Trigonal LaAuO3 from first principles

LaAuO3 was built from LaCuO3 (R-3c) by replacing Cu by Au.

The geometry is from r2SCAN (our DFT code, 500 eV cutoff) under symmetry constraints. Values from PBEsol (our DFT code) and the machine-learned potential MACE-MPA-0 follow a separate relaxation.

Computing times, on virtual CPUs of a shared AMD EPYC server
Method | k-points | One run
r2SCAN (our DFT code) | 8×8×8 | 92 s on 1 CPU
r2SCAN (VASP) | 8×8×8 | not given
PBEsol (our DFT code) | 8×8×8 | 39 s on 1 CPU
MS-PBEl (VASP) | 8×8×8 | not given
r2SCAN (our DFT code, second run) | 8×8×8 | 3.2 min on 1 CPU
HSE06 (VASP) | 4×4×4 | not given
MACE-MPA-0 | n/a | under 1 s on 1 CPU
One run is the wall time to compute the 10-atom cell from scratch, at fixed geometry with those k-points, plus any analysis of its bands, orbitals and charges, which differs between methods.

A machine-learned potential finds that this structure, once disturbed, distorts and gains at least 184 meV per atom.

The crystal is trigonal (R-3c). Its primitive cell in POSCAR format:
LaAuO3
1.0
2.9921 1.7275 4.481
-2.9921 1.7275 4.481
0 -3.455 4.481
O Au La
6 2 2
Direct
0.6476 0.8524 0.25
0.3524 0.1476 0.75
0.25 0.6476 0.8524
0.75 0.3524 0.1476
0.8524 0.25 0.6476
0.1476 0.75 0.3524
0 0 0
0.5 0.5 0.5
0.25 0.25 0.25
0.75 0.75 0.75

La has 3 O at 2.38 Å; Au has 6 O at 2.15 Å.

Property | Method and value
Formation energy (eV/atom) | r2SCAN gives −1.781, PBEsol gives −1.672
Volume per atom (Å³) | r2SCAN gives 13.90, PBEsol gives 13.63, MACE-MPA-0 gives 14.09
Highest TO phonon at Γ (cm⁻¹) | PBEsol gives 532, MACE-MPA-0 gives 459

It has no band gap in r2SCAN. Local-orbital vdW-DF in the program SIESTA disagrees on the volume per atom, giving 15.09 Å³.

At 0 K, PBEsol finds it unstable, with imaginary vibration at the zone centre (down to 159i cm⁻¹).